Relaxed structures: Mo2S3Te

Sheets with different numbers of (100) layers were taken from layered Mo2S3Te, stacked as in the bulk. Indices refer to the conventional cell of the ordered crystal (Cm). Each sheet stands free in vacuum, and its atoms and in-plane lattice relaxed.

Mo2S3Te (Cm), relaxed in r2SCAN+D3(BJ) (VASP):
{"group": "Cm", "cell": {"a": 13.166, "b": 3.26, "c": 11.204, "beta": 97.09}, "sites": [["Mo", "2a", 0.0012, 0.5, 0.7506], ["Mo", "2a", 0.0068, 0, 0.0074], ["Mo", "2a", 0.4936, 0.5, 0.4923], ["Mo", "2a", 0.4997, 0, 0.2494], ["S", "2a", 0.1071, 0.5, 0.592], ["S", "2a", 0.1158, 0, 0.3498], ["S", "2a", 0.1225, 0.5, 0.1085], ["S", "2a", 0.3796, 0.5, 0.308], ["S", "2a", 0.3864, 0, 0.0657], ["S", "2a", 0.3919, 0.5, 0.8245], ["Te", "2a", 0.1517, 0, 0.8544], ["Te", "2a", 0.3476, 0, 0.5635]]}

Mo2S3Te (Cm), relaxed in PBE+D3(BJ) (GPAW):
{"group": "Cm", "cell": {"a": 12.792, "b": 3.237, "c": 11.117, "beta": 97.54}, "sites": [["Mo", "2a", 0.001, 0.5, 0.7506], ["Mo", "2a", 0.0054, 0, 0.0067], ["Mo", "2a", 0.495, 0.5, 0.493], ["Mo", "2a", 0.4998, 0, 0.2496], ["S", "2a", 0.1128, 0.5, 0.5947], ["S", "2a", 0.121, 0, 0.3505], ["S", "2a", 0.1263, 0.5, 0.1085], ["S", "2a", 0.3755, 0.5, 0.3078], ["S", "2a", 0.381, 0, 0.0649], ["S", "2a", 0.3864, 0.5, 0.8218], ["Te", "2a", 0.1563, 0, 0.8566], ["Te", "2a", 0.3435, 0, 0.5614]]}

A sheet of Mo2S3Te (Cm), 1 layer, relaxed in r2SCAN+D3(BJ) (VASP):
12
Lattice="11.1999 0 0 0 3.2598 0 0 0 16.9866" pbc="T T F"
Te 6.566 1.63 6.491
S 3.641 0 6.92
S 0.906 1.63 7.021
S 9.421 0 7.077
Mo 5.528 0 8.402
Mo 2.793 1.63 8.489
Mo 8.405 1.63 8.509
Mo 0.068 0 8.598
S 6.449 1.63 9.897
S 3.74 0 10
S 1.023 1.63 10.102
Te 9.312 0 10.486

A sheet of Mo2S3Te (Cm), 1 layer, relaxed in PBE+D3(BJ) (GPAW):
12
Lattice="11.1112 0 0 0 3.2368 0 0 0 16.9866" pbc="T T F"
Te 6.512 1.618 6.49
S 3.62 0 6.91
S 9.34 0 7.05
S 0.899 1.618 7.002
Mo 5.491 0 8.416
Mo 2.772 1.618 8.489
Mo 8.338 1.618 8.504
Mo 0.062 0 8.589
S 6.405 1.618 9.926
S 3.708 0 10.018
S 1.007 1.618 10.11
Te 9.239 0 10.488

A sheet of Mo2S3Te (Cm), 2 layers, relaxed in r2SCAN+D3(BJ) (VASP):
24
Lattice="11.2001 0 0 0 3.2597 0 0 0 23.3438" pbc="T T F"
Te 6.537 1.63 6.382
S 3.61 0 6.831
S 0.891 1.63 6.927
S 9.411 0 6.961
Mo 5.503 0 8.298
Mo 2.769 1.63 8.403
Mo 8.39 1.63 8.388
Mo 0.048 0 8.497
S 6.441 1.63 9.775
S 3.719 0 9.913
S 0.994 1.63 10.012
Te 9.286 0 10.37
Te 5.755 0 12.965
S 2.839 1.63 13.368
S 0.096 0 13.465
S 8.586 1.63 13.557
Mo 1.982 0 14.934
Mo 4.715 1.63 14.87
Mo 7.584 0 14.991
Mo 10.454 1.63 15.045
S 5.628 0 16.373
S 0.212 0 16.545
S 2.917 1.63 16.452
Te 8.511 1.63 16.955

A sheet of Mo2S3Te (Cm), 2 layers, relaxed in PBE+D3(BJ) (GPAW):
24
Lattice="11.1127 0 0 0 3.2362 0 0 0 23.3438" pbc="T T F"
Te 6.491 1.618 6.476
S 3.599 0 6.917
S 9.345 0 7.024
S 0.896 1.618 7.002
Mo 5.475 0 8.406
Mo 2.759 1.618 8.5
Mo 8.338 1.618 8.473
Mo 0.053 0 8.582
S 6.414 1.618 9.892
S 3.697 0 10.026
S 0.985 1.618 10.116
Te 9.225 0 10.464
Te 5.697 0 12.878
S 0.089 0 13.345
S 2.82 1.618 13.264
S 8.493 1.618 13.439
Mo 1.958 0 14.838
Mo 4.674 1.618 14.795
Mo 7.511 0 14.896
Mo 10.356 1.618 14.933
S 5.58 0 16.315
S 2.878 1.618 16.376
S 0.19 0 16.453
Te 8.441 1.618 16.863
